Relaxed structures: Si3CGe2

A uniaxial stress strained Si3CGe2 along [110]. Positive strain is tensile. Indices refer to the conventional cell of the ordered crystal (I-4m2). The atoms and the rest of the lattice relaxed, so that the only stress is the imposed one.

Si3CGe2 (I-4m2), relaxed in r2SCAN (our DFT code):
{"group": "I-4m2", "cell": {"a": 3.623, "c": 15.619}, "sites": [["C", "2d", 0, 0.5, 0.75], ["Ge", "4f", 0, 0.5, 0.0928], ["Si", "2a", 0, 0, 0], ["Si", "4e", 0, 0, 0.3135]]}

Si3CGe2 (I-4m2), relaxed in BLYP (VASP):
{"group": "I-4m2", "cell": {"a": 3.715, "c": 16.041}, "sites": [["C", "2d", 0, 0.5, 0.75], ["Ge", "4f", 0, 0.5, 0.0927], ["Si", "2a", 0, 0, 0], ["Si", "4e", 0, 0, 0.3141]]}

Si3CGe2 (I-4m2), relaxed in optPBE-vdW (VASP):
{"group": "I-4m2", "cell": {"a": 3.661, "c": 15.809}, "sites": [["C", "2d", 0, 0.5, 0.75], ["Ge", "4f", 0, 0.5, 0.0929], ["Si", "2a", 0, 0, 0], ["Si", "4e", 0, 0, 0.3135]]}

Si3CGe2 (I-4m2), relaxed in r2SCAN+rVV10 (our DFT code):
{"group": "I-4m2", "cell": {"a": 3.615, "c": 15.59}, "sites": [["C", "2d", 0, 0.5, 0.75], ["Ge", "4f", 0, 0.5, 0.0929], ["Si", "2a", 0, 0, 0], ["Si", "4e", 0, 0, 0.3133]]}

Si3CGe2 (I-4m2), relaxed in HSE06 (our DFT code):
{"group": "I-4m2", "cell": {"a": 3.619, "c": 15.628}, "sites": [["C", "2d", 0, 0.5, 0.75], ["Ge", "4f", 0, 0.5, 0.0931], ["Si", "2a", 0, 0, 0], ["Si", "4e", 0, 0, 0.313]]}

Si3CGe2 (I-4m2), relaxed in HSEsol (our DFT code):
{"group": "I-4m2", "cell": {"a": 3.598, "c": 15.533}, "sites": [["C", "2d", 0, 0.5, 0.75], ["Ge", "4f", 0, 0.5, 0.0931], ["Si", "2a", 0, 0, 0], ["Si", "4e", 0, 0, 0.3128]]}

Si3CGe2 (I-4m2), relaxed in LDA (CP2K):
{"group": "I-4m2", "cell": {"a": 3.578, "c": 15.444}, "sites": [["C", "2d", 0, 0.5, 0.75], ["Ge", "4f", 0, 0.5, 0.093], ["Si", "2a", 0, 0, 0], ["Si", "4e", 0, 0, 0.3129]]}

Si3CGe2 (I-4m2), -1.2% uniaxial strain along [110], relaxed in r2SCAN (our DFT code):
{"group": "F222", "cell": {"a": 5.062, "b": 5.14, "c": 15.666}, "sites": [["C", "4d", 0.25, 0.25, 0.75], ["Ge", "8h", 0.25, 0.25, 0.0929], ["Si", "4a", 0, 0, 0], ["Si", "8g", 0, 0, 0.3134]]}

Si3CGe2 (I-4m2), -1.2% uniaxial strain along [110], relaxed in PBEsol (our DFT code):
{"group": "F222", "cell": {"a": 5.045, "b": 5.125, "c": 15.66}, "sites": [["C", "4d", 0.25, 0.25, 0.75], ["Ge", "8h", 0.25, 0.25, 0.0933], ["Si", "4a", 0, 0, 0], ["Si", "8g", 0, 0, 0.312]]}

Si3CGe2 (I-4m2), -1.2% uniaxial strain along [110], relaxed in BLYP (VASP):
{"group": "F222", "cell": {"a": 5.19, "b": 5.269, "c": 16.084}, "sites": [["C", "4d", 0.25, 0.25, 0.75], ["Ge", "8h", 0.25, 0.25, 0.0927], ["Si", "4a", 0, 0, 0], ["Si", "8g", 0, 0, 0.314]]}

Si3CGe2 (I-4m2), -1.2% uniaxial strain along [110], relaxed in optPBE-vdW (VASP):
{"group": "F222", "cell": {"a": 5.115, "b": 5.194, "c": 15.856}, "sites": [["C", "4d", 0.25, 0.25, 0.75], ["Ge", "8h", 0.25, 0.25, 0.0929], ["Si", "4a", 0, 0, 0], ["Si", "8g", 0, 0, 0.3134]]}

Si3CGe2 (I-4m2), -1.2% uniaxial strain along [110], relaxed in r2SCAN+rVV10 (our DFT code):
{"group": "F222", "cell": {"a": 5.051, "b": 5.129, "c": 15.637}, "sites": [["C", "4d", 0.25, 0.25, 0.75], ["Ge", "8h", 0.25, 0.25, 0.0929], ["Si", "4a", 0, 0, 0], ["Si", "8g", 0, 0, 0.3132]]}

Si3CGe2 (I-4m2), -1.2% uniaxial strain along [110], relaxed in HSE06 (our DFT code):
{"group": "F222", "cell": {"a": 5.056, "b": 5.135, "c": 15.675}, "sites": [["C", "4d", 0.25, 0.25, 0.75], ["Ge", "8h", 0.25, 0.25, 0.093], ["Si", "4a", 0, 0, 0], ["Si", "8g", 0, 0, 0.3129]]}

Si3CGe2 (I-4m2), -1.2% uniaxial strain along [110], relaxed in LDA (CP2K):
{"group": "F222", "cell": {"a": 5.0, "b": 5.079, "c": 15.493}, "sites": [["C", "4d", 0.25, 0.25, 0.75], ["Ge", "8h", 0.25, 0.25, 0.093], ["Si", "4a", 0, 0, 0], ["Si", "8g", 0, 0, 0.3128]]}

Si3CGe2 (I-4m2), -2.4% uniaxial strain along [110], relaxed in r2SCAN (our DFT code):
{"group": "F222", "cell": {"a": 5.0, "b": 5.157, "c": 15.715}, "sites": [["C", "4d", 0.25, 0.25, 0.75], ["Ge", "8h", 0.25, 0.25, 0.0929], ["Si", "4a", 0, 0, 0], ["Si", "8g", 0, 0, 0.3133]]}

Si3CGe2 (I-4m2), -2.4% uniaxial strain along [110], relaxed in PBEsol (our DFT code):
{"group": "F222", "cell": {"a": 4.983, "b": 5.144, "c": 15.717}, "sites": [["C", "4d", 0.25, 0.25, 0.75], ["Ge", "8h", 0.25, 0.25, 0.0933], ["Si", "4a", 0, 0, 0], ["Si", "8g", 0, 0, 0.3119]]}

Si3CGe2 (I-4m2), -2.4% uniaxial strain along [110], relaxed in BLYP (VASP):
{"group": "F222", "cell": {"a": 5.127, "b": 5.285, "c": 16.13}, "sites": [["C", "4d", 0.25, 0.25, 0.75], ["Ge", "8h", 0.25, 0.25, 0.0927], ["Si", "4a", 0, 0, 0], ["Si", "8g", 0, 0, 0.3139]]}

Si3CGe2 (I-4m2), -2.4% uniaxial strain along [110], relaxed in optPBE-vdW (VASP):
{"group": "F222", "cell": {"a": 5.053, "b": 5.212, "c": 15.905}, "sites": [["C", "4d", 0.25, 0.25, 0.75], ["Ge", "8h", 0.25, 0.25, 0.0929], ["Si", "4a", 0, 0, 0], ["Si", "8g", 0, 0, 0.3133]]}

Si3CGe2 (I-4m2), -2.4% uniaxial strain along [110], relaxed in r2SCAN+rVV10 (our DFT code):
{"group": "F222", "cell": {"a": 4.989, "b": 5.147, "c": 15.688}, "sites": [["C", "4d", 0.25, 0.25, 0.75], ["Ge", "8h", 0.25, 0.25, 0.0929], ["Si", "4a", 0, 0, 0], ["Si", "8g", 0, 0, 0.3131]]}

Si3CGe2 (I-4m2), -2.4% uniaxial strain along [110], relaxed in HSE06 (our DFT code):
{"group": "F222", "cell": {"a": 4.995, "b": 5.153, "c": 15.724}, "sites": [["C", "4d", 0.25, 0.25, 0.75], ["Ge", "8h", 0.25, 0.25, 0.093], ["Si", "4a", 0, 0, 0], ["Si", "8g", 0, 0, 0.3129]]}

Si3CGe2 (I-4m2), -2.4% uniaxial strain along [110], relaxed in LDA (CP2K):
{"group": "F222", "cell": {"a": 4.939, "b": 5.097, "c": 15.549}, "sites": [["C", "4d", 0.25, 0.25, 0.75], ["Ge", "8h", 0.25, 0.25, 0.093], ["Si", "4a", 0, 0, 0], ["Si", "8g", 0, 0, 0.3127]]}

Si3CGe2 (I-4m2), -3.6% uniaxial strain along [110], relaxed in r2SCAN (our DFT code):
{"group": "F222", "cell": {"a": 4.939, "b": 5.176, "c": 15.768}, "sites": [["C", "4d", 0.25, 0.25, 0.75], ["Ge", "8h", 0.25, 0.25, 0.0929], ["Si", "4a", 0, 0, 0], ["Si", "8g", 0, 0, 0.3132]]}

Si3CGe2 (I-4m2), -3.6% uniaxial strain along [110], relaxed in PBEsol (our DFT code):
{"group": "F222", "cell": {"a": 4.922, "b": 5.163, "c": 15.781}, "sites": [["C", "4d", 0.25, 0.25, 0.75], ["Ge", "8h", 0.25, 0.25, 0.0933], ["Si", "4a", 0, 0, 0], ["Si", "8g", 0, 0, 0.3118]]}

Si3CGe2 (I-4m2), -3.6% uniaxial strain along [110], relaxed in BLYP (VASP):
{"group": "F222", "cell": {"a": 5.064, "b": 5.303, "c": 16.178}, "sites": [["C", "4d", 0.25, 0.25, 0.75], ["Ge", "8h", 0.25, 0.25, 0.0927], ["Si", "4a", 0, 0, 0], ["Si", "8g", 0, 0, 0.3137]]}

Si3CGe2 (I-4m2), -3.6% uniaxial strain along [110], relaxed in optPBE-vdW (VASP):
{"group": "F222", "cell": {"a": 4.991, "b": 5.231, "c": 15.958}, "sites": [["C", "4d", 0.25, 0.25, 0.75], ["Ge", "8h", 0.25, 0.25, 0.0929], ["Si", "4a", 0, 0, 0], ["Si", "8g", 0, 0, 0.3132]]}

Si3CGe2 (I-4m2), -3.6% uniaxial strain along [110], relaxed in r2SCAN+rVV10 (our DFT code):
{"group": "F222", "cell": {"a": 4.928, "b": 5.166, "c": 15.742}, "sites": [["C", "4d", 0.25, 0.25, 0.75], ["Ge", "8h", 0.25, 0.25, 0.0929], ["Si", "4a", 0, 0, 0], ["Si", "8g", 0, 0, 0.313]]}

Si3CGe2 (I-4m2), -3.6% uniaxial strain along [110], relaxed in HSE06 (our DFT code):
{"group": "F222", "cell": {"a": 4.933, "b": 5.172, "c": 15.777}, "sites": [["C", "4d", 0.25, 0.25, 0.75], ["Ge", "8h", 0.25, 0.25, 0.093], ["Si", "4a", 0, 0, 0], ["Si", "8g", 0, 0, 0.3128]]}

Si3CGe2 (I-4m2), -3.6% uniaxial strain along [110], relaxed in HSEsol (our DFT code):
{"group": "F222", "cell": {"a": 4.904, "b": 5.144, "c": 15.685}, "sites": [["C", "4d", 0.25, 0.25, 0.75], ["Ge", "8h", 0.25, 0.25, 0.0931], ["Si", "4a", 0, 0, 0], ["Si", "8g", 0, 0, 0.3127]]}

Si3CGe2 (I-4m2), -3.6% uniaxial strain along [110], relaxed in LDA (CP2K):
{"group": "F222", "cell": {"a": 4.879, "b": 5.115, "c": 15.611}, "sites": [["C", "4d", 0.25, 0.25, 0.75], ["Ge", "8h", 0.25, 0.25, 0.093], ["Si", "4a", 0, 0, 0], ["Si", "8g", 0, 0, 0.3126]]}

Si3CGe2 (I-4m2), -3.6% uniaxial strain along [110], other dimensions held, relaxed in r2SCAN (our DFT code):
{"group": "F222", "cell": {"a": 4.939, "b": 5.123, "c": 15.619}, "sites": [["C", "4d", 0.25, 0.25, 0.75], ["Ge", "8h", 0.25, 0.25, 0.093], ["Si", "4a", 0, 0, 0], ["Si", "8g", 0, 0, 0.3129]]}

Si3CGe2 (I-4m2), -3.6% uniaxial strain along [110], other dimensions held, relaxed in PBEsol (our DFT code):
{"group": "F222", "cell": {"a": 4.922, "b": 5.106, "c": 15.609}, "sites": [["C", "4d", 0.25, 0.25, 0.75], ["Ge", "8h", 0.25, 0.25, 0.0934], ["Si", "4a", 0, 0, 0], ["Si", "8g", 0, 0, 0.3115]]}

Si3CGe2 (I-4m2), -3.6% uniaxial strain along [110], other dimensions held, relaxed in BLYP (VASP):
{"group": "F222", "cell": {"a": 5.064, "b": 5.253, "c": 16.042}, "sites": [["C", "4d", 0.25, 0.25, 0.75], ["Ge", "8h", 0.25, 0.25, 0.0928], ["Si", "4a", 0, 0, 0], ["Si", "8g", 0, 0, 0.3135]]}

Si3CGe2 (I-4m2), -3.6% uniaxial strain along [110], other dimensions held, relaxed in optPBE-vdW (VASP):
{"group": "F222", "cell": {"a": 4.991, "b": 5.177, "c": 15.809}, "sites": [["C", "4d", 0.25, 0.25, 0.75], ["Ge", "8h", 0.25, 0.25, 0.093], ["Si", "4a", 0, 0, 0], ["Si", "8g", 0, 0, 0.313]]}

Si3CGe2 (I-4m2), -3.6% uniaxial strain along [110], other dimensions held, relaxed in r2SCAN+rVV10 (our DFT code):
{"group": "F222", "cell": {"a": 4.928, "b": 5.112, "c": 15.59}, "sites": [["C", "4d", 0.25, 0.25, 0.75], ["Ge", "8h", 0.25, 0.25, 0.093], ["Si", "4a", 0, 0, 0], ["Si", "8g", 0, 0, 0.3127]]}

Si3CGe2 (I-4m2), -3.6% uniaxial strain along [110], other dimensions held, relaxed in HSE06 (our DFT code):
{"group": "F222", "cell": {"a": 4.933, "b": 5.118, "c": 15.627}, "sites": [["C", "4d", 0.25, 0.25, 0.75], ["Ge", "8h", 0.25, 0.25, 0.0932], ["Si", "4a", 0, 0, 0], ["Si", "8g", 0, 0, 0.3125]]}

Si3CGe2 (I-4m2), -3.6% uniaxial strain along [110], other dimensions held, relaxed in LDA (CP2K):
{"group": "F222", "cell": {"a": 4.879, "b": 5.061, "c": 15.443}, "sites": [["C", "4d", 0.25, 0.25, 0.75], ["Ge", "8h", 0.25, 0.25, 0.0931], ["Si", "4a", 0, 0, 0], ["Si", "8g", 0, 0, 0.3123]]}
